Nb3CoBi (P21/m)

Nb3CoBi was built from Zr3CoBi (P21/m) by replacing Zr by Nb.

Our DFT code relaxed the cell in r2SCAN, with our DFT code's soft PAW datasets, plane waves to 500 eV, Gaussian smearing of 0.1 eV. A copy was also relaxed with the hybrid HSE06 (our DFT code), PBEsol (our DFT code) and the machine-learned potential PET-OMat-S.

Computing times, on virtual CPUs of a shared AMD EPYC server
Method | k-points | One run
r2SCAN (our DFT code) | 5×8×5 | 1.8 min on 1 CPU
r2SCAN (VASP) | 5×8×5 | not given
PBEsol (our DFT code) | 5×8×5 | 93 s on 1 CPU
r2SCAN (our DFT code, second run) | 5×8×5 | 2.8 min on 2 CPUs
HSE06 (our DFT code) | 5×8×5 | 2.2 min on 8 CPUs
PET-OMat-S | n/a | under 1 s on 1 CPU
One run is the wall time to compute the 10-atom cell from scratch, at fixed geometry with those k-points, plus any analysis of its bands, orbitals and charges, which differs between methods.

The properties listed below are for a state with no moment on Co. HSE06 tends to make a metal's bands too wide and its moments too large, so a GGA is often nearer to measurement. The density of states is a broadened average over interpolated bands, and can be 20% or more from the value at the Fermi level itself.

{"space_group": "P21/m (No. 11)", "abc_angstrom": [7.352, 3.689, 7.534], "angles": [90, 114.5, 90], "sites": [["Co", "2e", 0.0898, 0.75, 0.5959], ["Nb", "2e", 0.007, 0.75, 0.2057], ["Nb", "2e", 0.6688, 0.25, 0.0697], ["Nb", "2e", 0.2964, 0.25, 0.5858], ["Bi", "2e", 0.3397, 0.25, 0.2255]]}

Property | r2SCAN | HSE06 | PBEsol | PET-OMat-S
Formation energy (eV/atom) | 0.062 | 0.117 | 0.030 | 0.077
Volume per atom (Å³) | 18.59 | 18.24 | 18.13 | 18.93
Bulk modulus (GPa) | n/a | n/a | n/a | 125
Density of states at E_F (states/eV per atom) | 0.67 | 0.46 | 0.76 | n/a
Highest phonon at Γ (cm⁻¹) | n/a | n/a | 328 | 334

It has no band gap in r2SCAN, and the states at the Fermi level are mainly Nb d. It has none in HSE06 either.

At 0 K, PBEsol finds no imaginary vibration at the zone centre. In r2SCAN it is unstable against its elements.